Relaxed structures: LiNbO3

In LiNbO3, every Li atom was replaced by Na or K. Each began in the structure of LiNbO3, and the atoms and the lattice relaxed within its symmetry.

NaNbO3 (R3c), relaxed in PBEsol (Quantum ESPRESSO):
{"group": "R3c", "cell": {"a": 5.494, "c": 13.714}, "sites": [["Na", "6a", 0, 0, 0.2595], ["Nb", "6a", 0, 0, 0.0013], ["O", "18b", 0.1042, 0.3368, 0.0703]]}
